Relaxed structures: ScZr9Al2

One point defect at a time was put into ScZr9Al2: Al vacancy; Zr vacancy (site 4 of 4); Al interstitial. The perfect cell has 24 atoms. Its lattice was held, and the atoms relaxed.

ScZr9Al2 (P4/mmm), relaxed in r2SCAN (VASP):
{"group": "P4/mmm", "cell": {"a": 4.435, "c": 13.323}, "sites": [["Al", "2g", 0, 0, 0.3365], ["Sc", "1a", 0, 0, 0], ["Zr", "1c", 0.5, 0.5, 0], ["Zr", "2e", 0, 0.5, 0.5], ["Zr", "2h", 0.5, 0.5, 0.3391], ["Zr", "4i", 0, 0.5, 0.1747]]}

ScZr9Al2 (P4/mmm), relaxed in PBEsol (GPAW):
{"group": "P4/mmm", "cell": {"a": 4.373, "c": 13.138}, "sites": [["Al", "2g", 0, 0, 0.3361], ["Sc", "1a", 0, 0, 0], ["Zr", "1c", 0.5, 0.5, 0], ["Zr", "2e", 0, 0.5, 0.5], ["Zr", "2h", 0.5, 0.5, 0.338], ["Zr", "4i", 0, 0.5, 0.1733]]}

A neutral Zr vacancy (site 4 of 4) in ScZr9Al2 (P4/mmm), 24-atom cell, relaxed in r2SCAN (VASP):
23
Lattice="-4.435 4.435 0 -4.435 -4.435 0 4.435 0 13.3228" pbc="T T T"
Sc -4.435 -4.226 0.048
Sc -4.435 -0.209 0.048
Zr -6.423 2.218 0.006
Zr -2.447 2.218 0.006
Zr -4.435 2.218 2.324
Zr -6.653 0 2.36
Zr -2.218 0 2.36
Zr -2.289 -2.218 4.46
Al -4.435 0.035 4.475
Al 0 -0.035 4.475
Zr -2.146 2.218 4.46
Zr -6.653 0 6.618
Zr -2.218 0 6.618
Zr 0 -2.218 6.669
Zr 0 2.218 6.668
Zr -2.201 -2.218 8.807
Al -4.435 -0.012 8.831
Al 0 0.012 8.831
Zr -2.234 2.218 8.807
Zr 0 -2.218 10.93
Zr -2.218 0 11.041
Zr 2.218 0 11.041
Zr 0 2.218 11.037

A neutral Zr vacancy (site 4 of 4) in ScZr9Al2 (P4/mmm), 24-atom cell, relaxed in PBEsol (GPAW):
23
Lattice="-4.3735 4.3735 0 -4.3735 -4.3735 0 4.3735 0 13.1383" pbc="T T T"
Zr -6.358 2.187 0.014
Zr -2.389 2.187 0.014
Sc -4.373 -4.161 0.064
Sc -4.373 -0.213 0.064
Zr -6.56 0 2.302
Zr -2.187 0 2.302
Zr -4.373 2.187 2.274
Zr -2.265 -2.187 4.372
Al -4.373 0.033 4.403
Al 0 -0.033 4.403
Zr -2.109 2.187 4.372
Zr -6.56 0 6.527
Zr -2.187 0 6.527
Zr 0 -2.187 6.577
Zr 0 2.187 6.567
Zr -2.172 -2.187 8.701
Al -4.373 -0.014 8.714
Al 0 0.014 8.714
Zr -2.201 2.187 8.701
Zr 0 -2.187 10.809
Zr -2.187 0 10.9
Zr 2.187 0 10.9
Zr 0 2.187 10.892

A neutral Al interstitial in ScZr9Al2 (P4/mmm), 24-atom cell, relaxed in r2SCAN (VASP):
{"group": "I4mm", "cell": {"a": 6.272, "c": 26.646}, "sites": [["Al", "2a", 0, 0, 0.0589], ["Al", "4b", 0, 0.5, 0.1736], ["Al", "4b", 0, 0.5, 0.3306], ["Sc", "4b", 0, 0.5, 0.0059], ["Zr", "2a", 0, 0, 0.1723], ["Zr", "2a", 0, 0, 0.3267], ["Zr", "2a", 0, 0, 0.5031], ["Zr", "2a", 0, 0, 0.6794], ["Zr", "2a", 0, 0, 0.8336], ["Zr", "2a", 0, 0, 0.9641], ["Zr", "8c", 0.2311, 0.2311, 0.5979], ["Zr", "8c", 0.2359, 0.2359, 0.4066], ["Zr", "8c", 0.2493, 0.2493, 0.2521]]}

A neutral Al interstitial in ScZr9Al2 (P4/mmm), 24-atom cell, relaxed in PBEsol (GPAW):
{"group": "I4mm", "cell": {"a": 6.185, "c": 26.277}, "sites": [["Al", "2a", 0, 0, 0.0572], ["Al", "4b", 0, 0.5, 0.1737], ["Al", "4b", 0, 0.5, 0.3308], ["Sc", "4b", 0, 0.5, 0.0061], ["Zr", "2a", 0, 0, 0.1721], ["Zr", "2a", 0, 0, 0.3271], ["Zr", "2a", 0, 0, 0.5029], ["Zr", "2a", 0, 0, 0.6798], ["Zr", "2a", 0, 0, 0.8336], ["Zr", "2a", 0, 0, 0.9625], ["Zr", "8c", 0.2307, 0.2307, 0.5979], ["Zr", "8c", 0.2351, 0.2351, 0.4069], ["Zr", "8c", 0.2492, 0.2492, 0.2522]]}
